Relaxed structures: TaWMo

Films of TaWMo with (110) faces were cut to different thicknesses. Each has the bulk's composition, and bare surfaces. The in-plane lattice was held at the bulk's, and all atoms relaxed.

The (110) surface of TaWMo (I4mm), 4.5 Å film, relaxed in PBEsol (GPAW):
6
Lattice="5.291 0.0003 0 -1.9083 4.0681 0 0 0 15.2475" pbc="T T F"
Ta 1.945 3.394 6.547
W 1.398 0.656 6.622
Mo -0.914 2.053 6.597
W 0.444 2.69 8.626
Mo 0.04 0.019 8.651
Ta 2.899 1.36 8.7

The (110) surface of TaWMo (I4mm), 6.7 Å film, relaxed in PBEsol (GPAW):
9
Lattice="5.291 0.0003 0 -1.9083 4.0681 0 0 0 17.4949" pbc="T T F"
Ta 1.934 3.389 6.486
W 1.391 0.653 6.602
Mo -0.901 2.059 6.574
Mo 0.015 0.007 8.747
Ta 2.904 1.362 8.747
W 0.473 2.704 8.747
W 1.391 0.653 10.893
Mo -0.901 2.059 10.921
Ta 1.934 3.389 11.008

The (110) surface of TaWMo (I4mm), 9.0 Å film, relaxed in PBEsol (GPAW):
12
Lattice="5.291 0.0003 0 -1.9083 4.0681 0 0 0 19.7424" pbc="T T F"
Ta 1.935 3.389 6.517
W 1.396 0.655 6.609
Mo -0.911 2.054 6.576
Mo 0.022 0.01 8.745
Ta 2.901 1.361 8.738
W 0.467 2.701 8.743
W 1.421 0.667 11
Mo -0.932 2.045 10.998
Ta 1.947 3.395 11.005
W 0.442 2.689 13.133
Mo 0.043 0.02 13.166
Ta 2.889 1.355 13.225

The (110) surface of TaWMo (I4mm), 11.2 Å film, relaxed in PBEsol (GPAW):
15
Lattice="5.291 0.0003 0 -1.9083 4.0681 0 0 0 21.9899" pbc="T T F"
Ta 1.936 3.39 6.509
W 1.396 0.655 6.605
Mo -0.909 2.055 6.568
Mo 0.023 0.011 8.742
Ta 2.902 1.361 8.739
W 0.461 2.698 8.745
W 1.413 0.663 10.995
Mo -0.927 2.047 10.995
Ta 1.946 3.394 10.995
Mo 0.023 0.011 13.247
W 0.461 2.698 13.245
Ta 2.902 1.361 13.251
W 1.396 0.655 15.385
Mo -0.909 2.055 15.422
Ta 1.936 3.39 15.481
